Relaxed structures: Nb12O29

Biaxial strain was applied to Nb12O29 in the (100) plane. Positive strain is tensile. The atoms and the rest of the lattice relaxed, so that the only stress is the imposed one.

Nb12O29 (C2/m), relaxed in r2SCAN:
{"group": "C2/m", "cell": {"a": 20.816, "b": 3.816, "c": 15.763, "beta": 113.1}, "sites": [["Nb", "4i", 0.0387, 0, 0.1308], ["Nb", "4i", 0.0669, 0, 0.6015], ["Nb", "4i", 0.1193, 0, 0.4032], ["Nb", "4i", 0.1448, 0, 0.871], ["Nb", "4i", 0.1985, 0.5, 0.5995], ["Nb", "4i", 0.2231, 0, 0.133], ["O", "2a", 0, 0, 0], ["O", "4i", 0.031, 0, 0.4384], ["O", "4i", 0.0451, 0.5, 0.1487], ["O", "4i", 0.0563, 0, 0.8667], ["O", "4i", 0.0771, 0, 0.2827], ["O", "4i", 0.0867, 0.5, 0.5869], ["O", "4i", 0.0996, 0, 0.7239], ["O", "4i", 0.1332, 0.5, 0.4435], ["O", "4i", 0.1377, 0, 0.1394], ["O", "4i", 0.1658, 0, 0.5724], ["O", "4i", 0.1667, 0.5, 0.8609], ["O", "4i", 0.1892, 0, 0.0015], ["O", "4i", 0.2184, 0, 0.4164], ["O", "4i", 0.2294, 0.5, 0.7226], ["O", "4i", 0.249, 0, 0.859]]}

Nb12O29 (C2/m), relaxed in PBEsol:
{"group": "C2/m", "cell": {"a": 20.736, "b": 3.816, "c": 15.697, "beta": 113.09}, "sites": [["Nb", "4i", 0.0389, 0, 0.1313], ["Nb", "4i", 0.0671, 0, 0.6004], ["Nb", "4i", 0.1197, 0, 0.4039], ["Nb", "4i", 0.145, 0, 0.8701], ["Nb", "4i", 0.1977, 0.5, 0.5989], ["Nb", "4i", 0.2235, 0, 0.1329], ["O", "2a", 0, 0, 0], ["O", "4i", 0.0312, 0, 0.4385], ["O", "4i", 0.0451, 0.5, 0.1489], ["O", "4i", 0.056, 0, 0.8656], ["O", "4i", 0.0775, 0, 0.2826], ["O", "4i", 0.0864, 0.5, 0.5859], ["O", "4i", 0.1003, 0, 0.7236], ["O", "4i", 0.1331, 0.5, 0.4434], ["O", "4i", 0.1377, 0, 0.1396], ["O", "4i", 0.1656, 0, 0.5718], ["O", "4i", 0.1668, 0.5, 0.8605], ["O", "4i", 0.1893, 0, 0.0012], ["O", "4i", 0.2187, 0, 0.4169], ["O", "4i", 0.2292, 0.5, 0.7226], ["O", "4i", 0.2489, 0, 0.8587]]}

Nb12O29 (C2/m), -1.6% biaxial strain in the (100) plane, relaxed in r2SCAN:
{"group": "C2/m", "cell": {"a": 20.95, "b": 3.755, "c": 15.509, "beta": 111.79}, "sites": [["Nb", "4i", 0.0383, 0, 0.1312], ["Nb", "4i", 0.0653, 0, 0.6005], ["Nb", "4i", 0.1193, 0, 0.4029], ["Nb", "4i", 0.1438, 0, 0.8699], ["Nb", "4i", 0.1993, 0.5, 0.5995], ["Nb", "4i", 0.2214, 0, 0.1325], ["O", "2a", 0, 0, 0], ["O", "4i", 0.0314, 0, 0.4382], ["O", "4i", 0.0451, 0.5, 0.1522], ["O", "4i", 0.0567, 0, 0.8681], ["O", "4i", 0.0766, 0, 0.2824], ["O", "4i", 0.0868, 0.5, 0.5863], ["O", "4i", 0.0983, 0, 0.7238], ["O", "4i", 0.1343, 0.5, 0.4443], ["O", "4i", 0.1369, 0, 0.1402], ["O", "4i", 0.1652, 0, 0.5721], ["O", "4i", 0.1674, 0.5, 0.8602], ["O", "4i", 0.1887, 0, 0.0011], ["O", "4i", 0.2181, 0, 0.4162], ["O", "4i", 0.2293, 0.5, 0.723], ["O", "4i", 0.2491, 0, 0.8584]]}

Nb12O29 (C2/m), -1.6% biaxial strain in the (100) plane, relaxed in PBEsol:
{"group": "C2/m", "cell": {"a": 20.87, "b": 3.755, "c": 15.445, "beta": 111.73}, "sites": [["Nb", "4i", 0.0385, 0, 0.1316], ["Nb", "4i", 0.0655, 0, 0.5995], ["Nb", "4i", 0.1198, 0, 0.4036], ["Nb", "4i", 0.1441, 0, 0.8691], ["Nb", "4i", 0.1986, 0.5, 0.599], ["Nb", "4i", 0.2219, 0, 0.1326], ["O", "2a", 0, 0, 0], ["O", "4i", 0.0316, 0, 0.4382], ["O", "4i", 0.0451, 0.5, 0.1527], ["O", "4i", 0.0565, 0, 0.8671], ["O", "4i", 0.0771, 0, 0.2823], ["O", "4i", 0.0867, 0.5, 0.5855], ["O", "4i", 0.0989, 0, 0.7235], ["O", "4i", 0.1342, 0.5, 0.4443], ["O", "4i", 0.1369, 0, 0.1404], ["O", "4i", 0.1649, 0, 0.5716], ["O", "4i", 0.1677, 0.5, 0.8599], ["O", "4i", 0.1887, 0, 0.0009], ["O", "4i", 0.2183, 0, 0.4167], ["O", "4i", 0.2293, 0.5, 0.7231], ["O", "4i", 0.2489, 0, 0.8582]]}

Nb12O29 (C2/m), -0.8% biaxial strain in the (100) plane, relaxed in r2SCAN:
{"group": "C2/m", "cell": {"a": 20.879, "b": 3.786, "c": 15.635, "beta": 112.46}, "sites": [["Nb", "4i", 0.0384, 0, 0.131], ["Nb", "4i", 0.0662, 0, 0.601], ["Nb", "4i", 0.1193, 0, 0.4031], ["Nb", "4i", 0.1444, 0, 0.8705], ["Nb", "4i", 0.1989, 0.5, 0.5995], ["Nb", "4i", 0.2222, 0, 0.1327], ["O", "2a", 0, 0, 0], ["O", "4i", 0.0312, 0, 0.4383], ["O", "4i", 0.0451, 0.5, 0.1503], ["O", "4i", 0.0565, 0, 0.8674], ["O", "4i", 0.0769, 0, 0.2824], ["O", "4i", 0.0868, 0.5, 0.5866], ["O", "4i", 0.099, 0, 0.7239], ["O", "4i", 0.1338, 0.5, 0.4438], ["O", "4i", 0.1372, 0, 0.1397], ["O", "4i", 0.1655, 0, 0.5722], ["O", "4i", 0.1671, 0.5, 0.8605], ["O", "4i", 0.189, 0, 0.0013], ["O", "4i", 0.2183, 0, 0.4164], ["O", "4i", 0.2295, 0.5, 0.7228], ["O", "4i", 0.2491, 0, 0.8587]]}

Nb12O29 (C2/m), -0.8% biaxial strain in the (100) plane, relaxed in PBEsol:
{"group": "C2/m", "cell": {"a": 20.802, "b": 3.785, "c": 15.571, "beta": 112.42}, "sites": [["Nb", "4i", 0.0388, 0, 0.1314], ["Nb", "4i", 0.0663, 0, 0.5999], ["Nb", "4i", 0.1198, 0, 0.4037], ["Nb", "4i", 0.1445, 0, 0.8696], ["Nb", "4i", 0.1982, 0.5, 0.5989], ["Nb", "4i", 0.2228, 0, 0.1328], ["O", "2a", 0, 0, 0], ["O", "4i", 0.0314, 0, 0.4384], ["O", "4i", 0.0452, 0.5, 0.1507], ["O", "4i", 0.0562, 0, 0.8663], ["O", "4i", 0.0773, 0, 0.2824], ["O", "4i", 0.0866, 0.5, 0.5857], ["O", "4i", 0.0996, 0, 0.7235], ["O", "4i", 0.1336, 0.5, 0.4438], ["O", "4i", 0.1374, 0, 0.1401], ["O", "4i", 0.1652, 0, 0.5716], ["O", "4i", 0.1672, 0.5, 0.8602], ["O", "4i", 0.1889, 0, 0.0011], ["O", "4i", 0.2185, 0, 0.4168], ["O", "4i", 0.2292, 0.5, 0.7228], ["O", "4i", 0.2488, 0, 0.8584]]}

Nb12O29 (C2/m), +0.8% biaxial strain in the (100) plane, relaxed in r2SCAN:
{"group": "C2/m", "cell": {"a": 20.75, "b": 3.847, "c": 15.888, "beta": 113.7}, "sites": [["Nb", "4i", 0.0388, 0, 0.1306], ["Nb", "4i", 0.0676, 0, 0.6021], ["Nb", "4i", 0.1193, 0, 0.4033], ["Nb", "4i", 0.1453, 0, 0.8716], ["Nb", "4i", 0.198, 0.5, 0.5996], ["Nb", "4i", 0.2238, 0, 0.1332], ["O", "2a", 0, 0, 0], ["O", "4i", 0.0309, 0, 0.4385], ["O", "4i", 0.0449, 0.5, 0.147], ["O", "4i", 0.0561, 0, 0.8659], ["O", "4i", 0.0772, 0, 0.283], ["O", "4i", 0.0866, 0.5, 0.5872], ["O", "4i", 0.1003, 0, 0.7239], ["O", "4i", 0.1328, 0.5, 0.4432], ["O", "4i", 0.138, 0, 0.1391], ["O", "4i", 0.1662, 0, 0.5729], ["O", "4i", 0.1664, 0.5, 0.8613], ["O", "4i", 0.1894, 0, 0.0016], ["O", "4i", 0.2187, 0, 0.4165], ["O", "4i", 0.2293, 0.5, 0.7224], ["O", "4i", 0.2491, 0, 0.8594]]}

Nb12O29 (C2/m), +0.8% biaxial strain in the (100) plane, relaxed in PBEsol:
{"group": "C2/m", "cell": {"a": 20.673, "b": 3.846, "c": 15.823, "beta": 113.71}, "sites": [["Nb", "4i", 0.0391, 0, 0.1311], ["Nb", "4i", 0.0678, 0, 0.6009], ["Nb", "4i", 0.1198, 0, 0.404], ["Nb", "4i", 0.1454, 0, 0.8706], ["Nb", "4i", 0.1972, 0.5, 0.5989], ["Nb", "4i", 0.2243, 0, 0.1331], ["O", "2a", 0, 0, 0], ["O", "4i", 0.0311, 0, 0.4387], ["O", "4i", 0.045, 0.5, 0.1473], ["O", "4i", 0.0558, 0, 0.865], ["O", "4i", 0.0777, 0, 0.2829], ["O", "4i", 0.0862, 0.5, 0.5862], ["O", "4i", 0.101, 0, 0.7236], ["O", "4i", 0.1326, 0.5, 0.4431], ["O", "4i", 0.1381, 0, 0.1393], ["O", "4i", 0.166, 0, 0.5722], ["O", "4i", 0.1664, 0.5, 0.8608], ["O", "4i", 0.1895, 0, 0.0013], ["O", "4i", 0.219, 0, 0.417], ["O", "4i", 0.2291, 0.5, 0.7224], ["O", "4i", 0.249, 0, 0.8591]]}

Nb12O29 (C2/m), +1.6% biaxial strain in the (100) plane, relaxed in r2SCAN:
{"group": "C2/m", "cell": {"a": 20.689, "b": 3.877, "c": 16.015, "beta": 114.26}, "sites": [["Nb", "4i", 0.039, 0, 0.1303], ["Nb", "4i", 0.0683, 0, 0.6027], ["Nb", "4i", 0.1194, 0, 0.4035], ["Nb", "4i", 0.1457, 0, 0.8722], ["Nb", "4i", 0.1976, 0.5, 0.5998], ["Nb", "4i", 0.2245, 0, 0.1333], ["O", "2a", 0, 0, 0], ["O", "4i", 0.0308, 0, 0.4387], ["O", "4i", 0.0444, 0.5, 0.1456], ["O", "4i", 0.056, 0, 0.8656], ["O", "4i", 0.0777, 0, 0.2834], ["O", "4i", 0.0866, 0.5, 0.5877], ["O", "4i", 0.1007, 0, 0.7239], ["O", "4i", 0.1324, 0.5, 0.443], ["O", "4i", 0.1382, 0, 0.1384], ["O", "4i", 0.1661, 0.5, 0.8616], ["O", "4i", 0.1666, 0, 0.5736], ["O", "4i", 0.1897, 0, 0.0017], ["O", "4i", 0.219, 0, 0.4168], ["O", "4i", 0.2296, 0.5, 0.7224], ["O", "4i", 0.2493, 0, 0.8597]]}

Nb12O29 (C2/m), +1.6% biaxial strain in the (100) plane, relaxed in PBEsol:
{"group": "C2/m", "cell": {"a": 20.614, "b": 3.877, "c": 15.949, "beta": 114.3}, "sites": [["Nb", "4i", 0.0392, 0, 0.1308], ["Nb", "4i", 0.0685, 0, 0.6015], ["Nb", "4i", 0.1198, 0, 0.4042], ["Nb", "4i", 0.1459, 0, 0.8712], ["Nb", "4i", 0.1968, 0.5, 0.599], ["Nb", "4i", 0.225, 0, 0.1333], ["O", "2a", 0, 0, 0], ["O", "4i", 0.031, 0, 0.439], ["O", "4i", 0.0446, 0.5, 0.1458], ["O", "4i", 0.0557, 0, 0.8645], ["O", "4i", 0.0779, 0, 0.2833], ["O", "4i", 0.086, 0.5, 0.5865], ["O", "4i", 0.1015, 0, 0.7236], ["O", "4i", 0.1322, 0.5, 0.4428], ["O", "4i", 0.1384, 0, 0.1388], ["O", "4i", 0.1659, 0.5, 0.861], ["O", "4i", 0.1665, 0, 0.5729], ["O", "4i", 0.1898, 0, 0.0015], ["O", "4i", 0.2192, 0, 0.4172], ["O", "4i", 0.2292, 0.5, 0.7223], ["O", "4i", 0.2492, 0, 0.8595]]}

Nb12O29 (C2/m), +1.6% biaxial strain in the (100) plane, other dimensions held, relaxed in r2SCAN:
{"group": "C2/m", "cell": {"a": 20.868, "b": 3.877, "c": 16.015, "beta": 113.43}, "sites": [["Nb", "4i", 0.0385, 0, 0.1297], ["Nb", "4i", 0.0674, 0, 0.6027], ["Nb", "4i", 0.1203, 0, 0.4038], ["Nb", "4i", 0.1455, 0, 0.8722], ["Nb", "4i", 0.1978, 0.5, 0.6009], ["Nb", "4i", 0.2235, 0, 0.1322], ["O", "2a", 0, 0, 0], ["O", "4i", 0.0306, 0, 0.4379], ["O", "4i", 0.0441, 0.5, 0.1453], ["O", "4i", 0.0564, 0, 0.8662], ["O", "4i", 0.0789, 0, 0.2845], ["O", "4i", 0.087, 0.5, 0.5885], ["O", "4i", 0.1001, 0, 0.7234], ["O", "4i", 0.1332, 0.5, 0.4433], ["O", "4i", 0.1378, 0, 0.1377], ["O", "4i", 0.1661, 0, 0.574], ["O", "4i", 0.1666, 0.5, 0.8622], ["O", "4i", 0.1889, 0, 0.0013], ["O", "4i", 0.2194, 0, 0.4162], ["O", "4i", 0.2299, 0.5, 0.7227], ["O", "4i", 0.2496, 0, 0.8604]]}

Nb12O29 (C2/m), +1.6% biaxial strain in the (100) plane, other dimensions held, relaxed in PBEsol:
{"group": "C2/m", "cell": {"a": 20.788, "b": 3.877, "c": 15.948, "beta": 113.42}, "sites": [["Nb", "4i", 0.0387, 0, 0.1303], ["Nb", "4i", 0.0676, 0, 0.6016], ["Nb", "4i", 0.1207, 0, 0.4044], ["Nb", "4i", 0.1457, 0, 0.8713], ["Nb", "4i", 0.1971, 0.5, 0.6002], ["Nb", "4i", 0.224, 0, 0.1323], ["O", "2a", 0, 0, 0], ["O", "4i", 0.0308, 0, 0.4382], ["O", "4i", 0.0441, 0.5, 0.1456], ["O", "4i", 0.0562, 0, 0.8653], ["O", "4i", 0.0792, 0, 0.2843], ["O", "4i", 0.0866, 0.5, 0.5876], ["O", "4i", 0.1007, 0, 0.7232], ["O", "4i", 0.1331, 0.5, 0.4433], ["O", "4i", 0.1379, 0, 0.1381], ["O", "4i", 0.1659, 0, 0.5734], ["O", "4i", 0.1667, 0.5, 0.8617], ["O", "4i", 0.189, 0, 0.0011], ["O", "4i", 0.2195, 0, 0.4165], ["O", "4i", 0.2296, 0.5, 0.7227], ["O", "4i", 0.2495, 0, 0.8602]]}
